Relaxed structures: PtNiSi2

Shear strain was applied to PtNiSi2 between [100] and [010]. The strain is the decrease of the right angle between them, in hundredths of a radian. Indices refer to the conventional cell of the ordered crystal (Pm). On the tetragonal axes of the simpler crystal in which Ni and Pt aren't told apart, [010] is of the type <100> and [100] is of the type <101>. Only the atoms relaxed in the strained cells.

PtNiSi2 (Pm), relaxed in PBEsol (VASP):
{"group": "Pm", "cell": {"a": 5.74, "b": 3.396, "c": 7.956, "beta": 94.86}, "sites": [["Ni", "1a", 0.2113, 0, 0.8804], ["Ni", "1a", 0.883, 0, 0.5612], ["Ni", "1b", 0.9568, 0.5, 0.2841], ["Pt", "1a", 0.574, 0, 0.2346], ["Pt", "1b", 0.2596, 0.5, 0.5982], ["Pt", "1b", 0.606, 0.5, 0.9465], ["Si", "1a", 0.214, 0, 0.375], ["Si", "1a", 0.5564, 0, 0.7177], ["Si", "1a", 0.9131, 0, 0.0594], ["Si", "1b", 0.2618, 0.5, 0.1067], ["Si", "1b", 0.6258, 0.5, 0.4573], ["Si", "1b", 0.9383, 0.5, 0.779]]}

PtNiSi2 (Pm), +1.5% shear strain between [100] and [010], relaxed in PBEsol (VASP):
12
Lattice="5.7403 0.0431 -0.0039 0.0254 3.3955 0 -0.6692 -0.005 7.9279" pbc="T T T"
Si 5.202 0.043 0.468
Si 1.443 1.699 0.844
Pt 3.139 0.028 1.858
Ni 5.316 1.741 2.249
Si 1.004 3.398 2.972
Si 3.299 1.728 3.623
Ni 4.693 0.036 4.445
Pt 1.102 1.703 4.742
Si 2.714 0.02 5.688
Si 4.877 1.734 6.172
Ni 0.648 3.397 6.978
Pt 2.858 1.721 7.502

PtNiSi2 (Pm), +3% shear strain between [100] and [010], relaxed in PBEsol (VASP):
12
Lattice="5.7403 0.0863 -0.0039 0.0508 3.3955 0 -0.6692 -0.01 7.9279" pbc="T T T"
Si 5.204 0.087 0.47
Si 1.454 1.699 0.841
Pt 3.141 0.057 1.859
Ni 5.331 1.785 2.25
Si 1.031 3.4 2.972
Si 3.311 1.757 3.622
Ni 4.692 0.071 4.445
Pt 1.114 1.709 4.741
Si 2.714 0.041 5.69
Si 4.888 1.771 6.17
Ni 0.672 3.399 6.977
Pt 2.87 1.745 7.503

PtNiSi2 (Pm), +4.5% shear strain between [100] and [010], relaxed in PBEsol (VASP):
12
Lattice="5.7403 0.1294 -0.0039 0.0762 3.3955 -0.0001 -0.6692 -0.015 7.9279" pbc="T T T"
Si 5.206 0.131 0.474
Si 1.464 1.698 0.836
Pt 3.144 0.086 1.86
Ni 5.348 1.83 2.253
Si 1.06 3.403 2.972
Si 3.322 1.788 3.622
Ni 4.69 0.107 4.445
Pt 1.126 1.714 4.741
Si 2.714 0.062 5.693
Si 4.898 1.807 6.168
Ni 0.694 3.399 6.974
Pt 2.882 1.769 7.504
